Relaxed structures: Cu6InO8

In Cu6InO8, one O atom in 16 was replaced by N, P or S. All runs used one cell of 30 atoms, in which the atoms and the lattice relaxed.

Cu6InO8 (I4/mmm), relaxed in r2SCAN:
{"group": "I4/mmm", "cell": {"a": 6.457, "c": 9.128}, "sites": [["Cu", "4c", 0, 0.5, 0], ["Cu", "8f", 0.25, 0.25, 0.25], ["In", "2a", 0, 0, 0], ["O", "16n", 0, 0.2859, 0.143]]}

Cu6InO8 (I4/mmm), relaxed in PBEsol:
{"group": "I4/mmm", "cell": {"a": 6.448, "c": 9.116}, "sites": [["Cu", "4c", 0, 0.5, 0], ["Cu", "8f", 0.25, 0.25, 0.25], ["In", "2a", 0, 0, 0], ["O", "16n", 0, 0.2859, 0.143]]}

Cu6InO8 (I4/mmm), relaxed in HSE06:
{"group": "I4/mmm", "cell": {"a": 6.468, "c": 9.149}, "sites": [["Cu", "4c", 0, 0.5, 0], ["Cu", "8f", 0.25, 0.25, 0.25], ["In", "2a", 0, 0, 0], ["O", "16n", 0, 0.2858, 0.1429]]}

N substituting for O in Cu6InO8 (I4/mmm), 1 in 16, relaxed in r2SCAN:
30
Lattice="-4.5661 0 4.5661 -4.5595 0.0043 -4.5595 0.0043 -9.1233 0.0043" pbc="T T T"
N -3.28 -7.839 -3.28
O -5.863 -7.802 -3.243
O -5.863 -1.301 -3.25
O -3.244 -1.305 -3.244
Cu -6.825 -9.111 -2.259
Cu -2.285 -9.087 -2.285
Cu -4.53 -6.849 -2.284
Cu -6.839 -4.567 -2.273
Cu -2.285 -4.559 -2.285
Cu -4.556 -2.275 -2.27
O -7.809 -7.802 -1.297
O -1.309 -7.818 -1.309
O -5.851 -5.871 -1.285
O -3.256 -5.871 -1.312
O -5.865 -3.253 -1.299
O -3.256 -3.258 -1.296
O -7.816 -1.301 -1.297
O -1.304 -1.289 -1.304
Cu -6.85 -6.849 0.036
Cu -2.281 -6.839 0.005
In -4.566 -4.559 0
Cu -6.836 -2.275 0.01
Cu -2.281 -2.276 0.004
In -0.005 -0.011 -0.005
O -5.878 -5.871 1.31
O -3.262 -5.861 1.304
O -5.862 -3.258 1.31
O -3.252 -3.258 1.314
Cu -4.561 -6.839 2.285
Cu -4.563 -2.276 2.285

N substituting for O in Cu6InO8 (I4/mmm), 1 in 16, relaxed in PBEsol:
30
Lattice="-4.5576 0 4.5576 -4.556 -0.0005 -4.556 -0.0005 -9.1115 -0.0005" pbc="T T T"
N -3.28 -7.83 -3.28
O -5.859 -7.8 -3.246
O -3.245 -1.305 -3.245
Cu -6.824 -9.106 -2.267
Cu -2.289 -9.074 -2.289
Cu -4.526 -6.844 -2.286
Cu -6.833 -4.567 -2.275
Cu -2.284 -4.554 -2.284
Cu -4.554 -2.277 -2.273
O -7.804 -7.8 -1.301
O -1.312 -7.807 -1.312
O -5.847 -5.87 -1.29
O -3.253 -5.866 -1.314
O -5.86 -3.254 -1.303
O -3.255 -3.255 -1.298
O -1.305 -1.287 -1.305
Cu -6.844 -6.844 0.031
Cu -2.279 -6.831 0.002
In -4.562 -4.556 -0.004
Cu -6.831 -2.277 0.004
Cu -2.28 -2.275 -0.001
In -0.005 -0.011 -0.005
O -5.871 -5.866 1.305
O -3.258 -5.855 1.3
O -5.856 -3.255 1.303
O -3.25 -3.256 1.308
O -1.304 -1.306 1.304
Cu -4.555 -6.831 2.278
Cu -4.558 -2.275 2.277
O -3.254 -1.306 3.254

N substituting for O in Cu6InO8 (I4/mmm), 1 in 16, relaxed in HSE06:
30
Lattice="-4.5722 0 4.5722 -4.5691 0.0021 -4.5691 0.0021 -9.1404 0.0021" pbc="T T T"
N -3.292 -7.861 -3.292
O -5.872 -1.306 -3.263
O -5.851 -7.809 -3.241
O -3.242 -1.287 -3.242
Cu -6.822 -9.127 -2.25
Cu -2.288 -9.106 -2.288
Cu -4.54 -6.864 -2.288
Cu -2.308 -4.569 -2.308
Cu -4.563 -2.277 -2.272
O -1.322 -7.854 -1.322
O -7.813 -7.809 -1.279
O -5.855 -5.895 -1.283
O -3.279 -5.892 -1.335
O -5.879 -3.262 -1.307
O -3.269 -3.27 -1.295
O -7.835 -1.306 -1.299
O -1.315 -1.284 -1.315
Cu -6.86 -6.864 0.032
Cu -2.29 -6.856 0
In -4.574 -4.566 -0.001
Cu -6.845 -2.277 0.009
Cu -2.29 -2.278 0.001
In -0.008 -0.016 -0.008
O -5.907 -5.892 1.294
O -3.273 -5.863 1.299
O -5.868 -3.27 1.303
O -3.25 -3.263 1.322
Cu -4.572 -6.856 2.282
Cu -2.286 -4.585 2.287
Cu -4.572 -2.278 2.282

P substituting for O in Cu6InO8 (I4/mmm), 1 in 16, relaxed in r2SCAN:
30
Lattice="-4.6623 0 4.6623 -4.5852 0.0247 -4.5852 0.0245 -9.2868 0.0245" pbc="T T T"
O -3.271 -1.39 -3.271
O -5.904 -7.897 -3.2
P -3.225 -7.939 -3.225
Cu -2.295 -4.629 -2.295
Cu -4.605 -2.304 -2.264
Cu -6.878 -9.229 -2.215
Cu -4.69 -6.814 -2.182
Cu -2.209 -0.186 -2.209
O -1.302 -8.036 -1.302
O -3.269 -5.961 -1.282
O -5.926 -5.749 -1.264
O -3.306 -3.33 -1.291
O -5.934 -3.211 -1.271
O -1.252 -1.518 -1.252
O -7.862 -7.897 -1.241
In -0.08 -0.155 -0.08
Cu -6.844 -6.814 -0.027
Cu -2.302 -6.96 0.055
In -4.609 -4.581 0.054
Cu -2.312 -2.368 0.051
Cu -6.927 -2.304 0.057
O -3.318 -3.299 1.345
O -1.353 -1.316 1.346
O -5.944 -5.961 1.394
O -3.302 -5.921 1.36
O -5.954 -3.33 1.356
Cu -2.339 -4.558 2.323
Cu -4.608 -6.96 2.36
Cu -4.611 -2.368 2.35
O -3.316 -1.316 3.309

P substituting for O in Cu6InO8 (I4/mmm), 1 in 16, relaxed in PBEsol:
30
Lattice="-4.648 0 4.648 -4.5798 0.0273 -4.5798 0.0271 -9.2732 0.0271" pbc="T T T"
O -3.271 -1.372 -3.271
O -5.883 -7.895 -3.211
P -3.194 -7.911 -3.194
Cu -2.29 -4.621 -2.29
Cu -4.595 -2.297 -2.265
Cu -6.865 -9.217 -2.217
Cu -4.688 -6.802 -2.183
Cu -2.202 -0.195 -2.202
O -1.309 -8.006 -1.309
O -3.256 -5.956 -1.285
O -5.921 -5.736 -1.273
O -3.297 -3.323 -1.293
O -5.921 -3.205 -1.273
O -7.859 -7.895 -1.235
O -1.243 -1.513 -1.243
In -0.075 -0.139 -0.075
Cu -6.831 -6.802 -0.04
In -4.6 -4.575 0.048
Cu -2.295 -6.951 0.052
Cu -2.302 -2.367 0.051
Cu -6.913 -2.297 0.053
O -3.311 -3.294 1.337
O -1.347 -1.317 1.345
O -5.933 -5.956 1.392
O -3.294 -5.917 1.354
O -5.941 -3.323 1.351
Cu -2.333 -4.549 2.315
Cu -4.597 -2.367 2.346
Cu -4.596 -6.951 2.353
O -3.303 -1.317 3.301

P substituting for O in Cu6InO8 (I4/mmm), 1 in 16, relaxed in HSE06:
30
Lattice="-4.6799 0 4.6799 -4.579 0.005 -4.579 0.0044 -9.3226 0.0044" pbc="T T T"
O -3.292 -1.384 -3.292
P -3.241 -7.976 -3.241
O -5.846 -7.945 -3.181
Cu -2.32 -4.649 -2.32
Cu -4.629 -2.323 -2.275
Cu -6.883 -9.264 -2.203
Cu -4.682 -6.84 -2.168
Cu -2.213 -0.22 -2.213
O -1.337 -8.121 -1.337
O -3.269 -6.004 -1.296
O -3.343 -3.351 -1.295
O -5.969 -3.231 -1.289
O -1.253 -1.573 -1.253
O -7.861 -7.945 -1.166
O -5.928 -5.765 -1.248
In -0.095 -0.179 -0.095
Cu -6.847 -6.84 -0.002
Cu -2.331 -2.385 0.048
Cu -2.306 -6.998 0.058
In -4.618 -4.601 0.062
Cu -6.955 -2.323 0.05
O -5.975 -3.351 1.337
O -1.388 -1.308 1.332
O -5.976 -6.004 1.411
O -3.308 -5.927 1.372
O -3.329 -3.332 1.351
Cu -2.355 -4.576 2.325
Cu -4.632 -2.385 2.348
Cu -4.621 -6.998 2.374
O -3.348 -1.308 3.292

S substituting for O in Cu6InO8 (I4/mmm), 1 in 16, relaxed in r2SCAN:
30
Lattice="-4.6535 0 4.6535 -4.6006 0.0419 -4.6006 0.0419 -9.2571 0.0419" pbc="T T T"
O -3.276 -1.418 -3.276
S -3.22 -7.911 -3.22
O -5.926 -1.269 -3.244
Cu -2.274 -4.602 -2.274
Cu -4.606 -2.295 -2.269
Cu -4.712 -6.807 -2.2
Cu -2.219 -0.177 -2.219
O -5.937 -5.746 -1.283
O -3.296 -3.295 -1.288
O -5.924 -3.206 -1.27
O -1.254 -1.476 -1.254
O -7.898 -1.269 -1.272
O -1.248 -7.975 -1.248
O -3.275 -5.898 -1.247
Cu -6.854 -6.807 -0.058
In -0.062 -0.109 -0.062
Cu -2.298 -6.925 0.049
Cu -6.922 -2.295 0.048
In -4.6 -4.57 0.054
Cu -2.301 -2.345 0.054
O -3.304 -3.282 1.349
O -1.376 -7.91 1.378
O -5.9 -5.898 1.379
O -3.291 -5.91 1.363
O -5.942 -3.295 1.358
Cu -2.326 -4.552 2.328
Cu -2.297 -9.241 2.356
Cu -4.604 -6.925 2.355
Cu -4.6 -2.345 2.352
O -3.276 -7.91 3.277

S substituting for O in Cu6InO8 (I4/mmm), 1 in 16, relaxed in PBEsol:
30
Lattice="-4.6421 0 4.6421 -4.5943 0.0383 -4.5943 0.0382 -9.2424 0.0382" pbc="T T T"
O -3.274 -1.403 -3.274
S -3.215 -7.895 -3.215
O -5.919 -1.275 -3.243
Cu -2.273 -4.6 -2.273
Cu -4.597 -2.292 -2.268
Cu -4.706 -6.799 -2.2
Cu -2.215 -0.173 -2.215
O -1.257 -7.958 -1.257
O -3.269 -5.895 -1.252
O -5.929 -5.74 -1.287
O -3.289 -3.294 -1.291
O -5.914 -3.205 -1.271
O -1.254 -1.47 -1.254
O -7.885 -1.275 -1.277
Cu -6.843 -6.799 -0.064
In -0.06 -0.105 -0.06
Cu -2.295 -6.916 0.045
In -4.593 -4.564 0.049
Cu -6.91 -2.292 0.045
Cu -2.297 -2.342 0.05
O -3.299 -3.277 1.343
O -1.365 -7.903 1.367
O -5.894 -5.895 1.373
O -3.286 -5.904 1.356
O -5.933 -3.294 1.353
Cu -2.295 -9.229 2.347
Cu -4.597 -6.916 2.347
Cu -2.323 -4.545 2.319
Cu -4.592 -2.342 2.345
O -3.275 -7.903 3.277

S substituting for O in Cu6InO8 (I4/mmm), 1 in 16, relaxed in HSE06:
30
Lattice="-4.6652 0 4.6652 -4.6036 0.0446 -4.6036 0.0445 -9.2815 0.0445" pbc="T T T"
O -3.293 -1.433 -3.293
S -3.208 -7.931 -3.208
O -5.942 -1.249 -3.243
Cu -2.279 -4.606 -2.279
Cu -4.623 -2.296 -2.273
Cu -4.718 -6.819 -2.2
Cu -2.218 -0.207 -2.218
O -5.94 -5.732 -1.275
O -3.319 -3.288 -1.289
O -5.946 -3.207 -1.281
O -7.909 -1.249 -1.277
O -1.238 -8.004 -1.238
O -3.274 -5.915 -1.241
O -1.236 -1.517 -1.236
Cu -6.865 -6.819 -0.053
In -0.061 -0.107 -0.061
Cu -6.938 -2.296 0.042
Cu -2.295 -6.944 0.055
In -4.607 -4.585 0.058
Cu -2.306 -2.353 0.064
O -5.955 -3.288 1.346
O -1.373 -7.931 1.396
O -5.907 -5.915 1.391
O -3.286 -5.923 1.38
O -3.311 -3.317 1.354
Cu -2.331 -4.567 2.334
Cu -2.295 -9.255 2.37
Cu -4.61 -6.944 2.37
Cu -4.601 -2.353 2.359
O -3.269 -7.931 3.292
